Monoclinic Ta6C5 from first principles

This crystal was modelled from Mo6C5 (C2/m; itself made from Nb6C5 by substitution) by replacing Mo by Ta.

How was it computed?
We optimised the atoms and lattice with plane-wave r2SCAN in VASP, keeping the symmetry. For comparison we relaxed it with the machine-learned potential PET-OMat-S.

Computing times, on virtual CPUs of a shared Intel Xeon server
Method | k-points | One run
r2SCAN (VASP) | 7×7×6 | not given
r2SCAN (GPAW) | 7×7×6 | 5.3 min on 8 CPUs
LAK (VASP) | 7×7×6 | not given
PET-OMat-S | n/a | under 1 s on 1 CPU
One run is the wall time to compute the 11-atom cell from scratch, at fixed geometry with those k-points, plus any analysis of its bands, orbitals and charges, which differs between methods.

The formation energy's elemental references include diamond-cubic C. The density of states is a broadened average over interpolated bands, and can be 20% or more from the value at the Fermi level itself.

What does the calculation predict?
Property | r2SCAN | PET-OMat-S
Formation energy (eV/atom) | −0.747 | −0.681
Volume per atom (Å³) | 12.02 | 12.13
Bulk modulus (GPa) | n/a | 263
Density of states within 0.4 eV of E_F (states/eV per atom) | 0.31 | n/a

It has no band gap in r2SCAN, and the states at the Fermi level are mainly Ta d.

What is known of its stability?
At 0 K, PET-OMat-S finds no imaginary vibration at the zone centre.

Where are the atoms?
The crystal is monoclinic (C2/m). Its primitive cell in POSCAR format:
Ta6C5
1.0
2.7263 -4.7275 -0.0017
2.7263 4.7275 -0.0017
-1.8346 0 5.1291
C Ta
5 6
Direct
0.5 0.5 0.5
0.6642 0.3358 0
0.3358 0.6642 0
0.8327 0.1673 0.5
0.1673 0.8327 0.5
0.2612 0.2612 0.7392
0.7388 0.7388 0.2608
0.5695 0.9178 0.748
0.0822 0.4305 0.252
0.4305 0.0822 0.252
0.9178 0.5695 0.748